Relaxed structures: GaAsO4

A uniaxial stress strained GaAsO4 along [11-20]. Positive strain is tensile. The atoms and the rest of the lattice relaxed, so that the only stress is the imposed one.

GaAsO4 (P3121), -0.8% uniaxial strain along [11-20], relaxed in PBEsol (VASP):
{"group": "C2", "cell": {"a": 8.693, "b": 4.965, "c": 11.507, "beta": 90.02}, "sites": [["As", "2b", 0, 0.553, 0.5], ["As", "4c", 0.2245, 0.2239, 0.8336], ["Ga", "2a", 0, 0.5508, 0], ["Ga", "4c", 0.2253, 0.2254, 0.3338], ["O", "4c", 0.0384, 0.3564, 0.3816], ["O", "4c", 0.0481, 0.3464, 0.8713], ["O", "4c", 0.1491, 0.7585, 0.5379], ["O", "4c", 0.1585, 0.7677, 0.0484], ["O", "4c", 0.1986, 0.8941, 0.7968], ["O", "4c", 0.1986, 0.8757, 0.2864]]}

GaAsO4 (P3121), -1.6% uniaxial strain along [11-20], relaxed in PBEsol (VASP):
{"group": "C2", "cell": {"a": 8.722, "b": 4.925, "c": 11.519, "beta": 90.06}, "sites": [["As", "2b", 0, 0.5545, 0.5], ["As", "4c", 0.2247, 0.2235, 0.834], ["Ga", "2a", 0, 0.5519, 0], ["Ga", "4c", 0.2254, 0.2258, 0.3343], ["O", "4c", 0.0388, 0.3561, 0.3819], ["O", "4c", 0.0488, 0.3454, 0.8718], ["O", "4c", 0.1483, 0.762, 0.5383], ["O", "4c", 0.1575, 0.7712, 0.0491], ["O", "4c", 0.2001, 0.8726, 0.2873], ["O", "4c", 0.2002, 0.8902, 0.798]]}

GaAsO4 (P3121), -2.4% uniaxial strain along [11-20], relaxed in PBEsol (VASP):
{"group": "C2", "cell": {"a": 8.753, "b": 4.885, "c": 11.529, "beta": 90.12}, "sites": [["As", "2b", 0, 0.556, 0.5], ["As", "4c", 0.225, 0.2232, 0.8344], ["Ga", "2a", 0, 0.553, 0], ["Ga", "4c", 0.2255, 0.2263, 0.3347], ["O", "4c", 0.0393, 0.3557, 0.3822], ["O", "4c", 0.0494, 0.3442, 0.8723], ["O", "4c", 0.1475, 0.7656, 0.5387], ["O", "4c", 0.1565, 0.7747, 0.0497], ["O", "4c", 0.2018, 0.8863, 0.7992], ["O", "4c", 0.2019, 0.8695, 0.2883]]}

GaAsO4 (P3121), -2.4% uniaxial strain along [11-20], other dimensions held, relaxed in PBEsol (VASP):
{"group": "C2", "cell": {"a": 8.668, "b": 4.885, "c": 11.493, "beta": 90.0}, "sites": [["As", "2b", 0, 0.557, 0.5], ["As", "4c", 0.2237, 0.2223, 0.8341], ["Ga", "2a", 0, 0.5543, 0], ["Ga", "4c", 0.2247, 0.2249, 0.3344], ["O", "4c", 0.0368, 0.3566, 0.3814], ["O", "4c", 0.0464, 0.3452, 0.8712], ["O", "4c", 0.1494, 0.7664, 0.5377], ["O", "4c", 0.1587, 0.7748, 0.0486], ["O", "4c", 0.1992, 0.8857, 0.799], ["O", "4c", 0.1997, 0.8684, 0.2881]]}
